Li2TaBiO6 (R3)

The starting structure is a calculated one from the Alexandria database (agm004950950).

The geometry is from r2SCAN (VASP, 520 eV cutoff) under symmetry constraints. Single-point runs followed with the hybrid HSE06 (VASP). Values from PBEsol (VASP) follow a separate relaxation.

Computing times, on virtual CPUs of a shared Intel Xeon server
Method | k-points | One run
r2SCAN (VASP) | 6×6×6 | 4.6 min on 1 CPU
PBEsol (VASP) | 6×6×6 | 2 min on 1 CPU
revTPSS (VASP) | 6×6×6 | 9 min on 1 CPU
mTASK (VASP) | 6×6×6 | 6 min on 1 CPU
HSE06 (VASP) | 3×3×3 | 3.7 min on 6 CPUs
DD-RSH-CAM (VASP) | 3×3×3 | 4.6 min on 6 CPUs
HSE06+BSE (VASP) | 6×6×6 | 23 min on 16 CPUs
One run is the wall time to compute the 10-atom cell from scratch, at fixed geometry with those k-points, plus any analysis of its bands, orbitals and charges, which differs between methods. One run of DD-RSH-CAM (VASP) leaves out the run for its permittivity. The time of a method with +BSE in its name includes its semilocal bands and screening, but not the run whose gap it borrows.

Spin-orbit coupling is left out of the properties listed below, though the crystal holds Bi. Optical values are for the mean permittivity over polarisations, from direct transitions, broadened by 0.1 eV or more, and lack excitons, local fields and phonons. They have a k-mesh of their own (10×10×10), which can leave them a few per cent off. For HSE06 they come from the transitions of r2SCAN, all moved by the difference between the direct gaps, which can jump by a few tenths of an eV where that gap changes its k-point or its bands. The onset of absorption is not the band gap. In tests on known crystals, it was typically 23% too low in PBEsol and 8% too low in r2SCAN, but 9% too high with the hybrid HSE06.

The crystal is trigonal (R3). Its primitive cell in JSON:
{"lattice_angstrom": [[-4.677, 2.6066, 1.5049], [-4.677, 0.0, -3.0098], [-4.677, -2.6066, 1.5049]], "species": ["Li", "Li", "O", "O", "O", "O", "O", "O", "Ta", "Bi"], "fractional": [[0.0005, 0.0005, 0.0005], [0.5024, 0.5024, 0.5024], [0.0552, 0.4119, 0.6862], [0.4119, 0.6862, 0.0552], [0.6862, 0.0552, 0.4119], [0.8905, 0.5758, 0.175], [0.5758, 0.175, 0.8905], [0.175, 0.8905, 0.5758], [0.7873, 0.7873, 0.7873], [0.2867, 0.2867, 0.2867]]}

At 0 K, PBEsol finds no imaginary vibration at the zone centre.

Property | r2SCAN | HSE06 | PBEsol
Band gap (eV) | 2.05 | 3.00 | 1.61
Formation energy (eV/atom) | −2.162 | n/a | −2.031
Volume per atom (Å³) | 11.01 | n/a | 11.05
Onset of strong absorption (10 per μm), in eV | 2.68 | 3.57 | 2.22

In r2SCAN the gap is indirect; the valence edge is mainly O p; the conduction edge is mainly O p and Bi s. The hybrid DD-RSH-CAM in the program VASP disagrees on the band gap, giving 3.76 eV. Excitons were added by the Bethe-Salpeter equation (HSE06+BSE, in VASP), on r2SCAN bands moved rigidly to the gap of HSE06. In tests, such excitons' binding energies lay 10 to 90% above those of published calculations. The ions are held still. In a polar crystal their screening weakens the real binding, at times severalfold if it is well under 1 eV. The equation's k-mesh and limited bands can put its refractive index 5% off, or 10% near the absorption edge. HSE06's gap is often 1 to 3 eV too narrow in a wide-gap crystal, and about 1 eV in a thin film, which puts the excitons too low by as much, and an index up to 15% too high. In HSE06+BSE, the lowest direct exciton's binding energy is 0.45 eV and the mean refractive index at 589 nm is 2.55. The binding energy counts from the smallest direct gap, and that exciton is dark or weak.